Relaxed structures: SrCaSn2O6

In SrCaSn2O6, every Sr atom was replaced by Ba or Pb. Each began in the structure of SrCaSn2O6, and the atoms and the lattice relaxed within its symmetry.

BaCaSn2O6 (P4/mmm), held on the lattice of SrCaSn2O6, relaxed in PBE (Quantum ESPRESSO):
{"group": "P4/mmm", "cell": {"a": 4.086, "c": 8.17}, "sites": [["Ba", "1b", 0, 0, 0.5], ["Ca", "1a", 0, 0, 0], ["O", "1c", 0.5, 0.5, 0], ["O", "1d", 0.5, 0.5, 0.5], ["O", "4i", 0, 0.5, 0.2381], ["Sn", "2h", 0.5, 0.5, 0.2452]]}
